Computed properties of Pb4MgSe4S (I4)

This crystal was built from Pb4CdS5 (I4) by replacing Cd by Mg, then replacing 80% of the S by Se in an ordered pattern.

Method
r2SCAN: meta-GGA DFT (VASP), gave the structure
HSE06: hybrid DFT (VASP), at the r2SCAN geometry
PBEsol: plane-wave DFT (VASP), relaxed for itself

Computing times, on virtual CPUs of a shared Intel Xeon server
Method | k-points | One run
r2SCAN (VASP) | 5×5×5 | 5.4 min on 2 CPUs
PBEsol (VASP) | 5×5×5 | 3.5 min on 1 CPU
HSE06 (VASP) | 3×3×3 | 3.7 min on 16 CPUs
One run is the wall time to compute the 10-atom cell from scratch, at fixed geometry with those k-points, plus any analysis of its bands, orbitals and charges, which differs between methods.

Spin-orbit coupling is left out of the properties listed below, though the crystal holds Pb. The formation energy's elemental references include the S8 molecule.

Properties
Property | r2SCAN | HSE06 | PBEsol
Band gap (eV) | 1.24 | 1.42 | 0.76
Formation energy (eV/atom) | −0.817 | n/a | −0.668
Volume per atom (Å³) | 27.52 | n/a | 26.58
Harmonic-mean electron mass (m_e) | 0.234 | n/a | 0.205
Harmonic-mean hole mass (m_e) | 0.25 | n/a | 0.20

In r2SCAN the gap is indirect; the valence edge is mainly Se p and Pb s; the conduction edge is mainly Pb p.

Stability
At 0 K, the machine-learned potential PET-MAD-S 1.6 finds no imaginary vibration in a supercell of 80 atoms.

Structure
data_Pb4MgSe4S
_symmetry_space_group_name_H-M 'I4'
_symmetry_Int_Tables_number 79
_cell_length_a 9.457
_cell_length_b 9.457
_cell_length_c 6.154
_cell_angle_alpha 90
_cell_angle_beta 90
_cell_angle_gamma 90
loop_
_atom_site_label
_atom_site_fract_x
_atom_site_fract_y
_atom_site_fract_z
S1 0 0 0.0389
Se1 0.4068 0.2257 0.0096
Mg1 0 0 0.4479
Pb1 0.0977 0.2926 0.0019

Mg has 1 S at 2.52 and 4 Se at 2.77 Å; Pb has 1 S at 2.93 and 5 Se at 2.99 to 3.24 Å.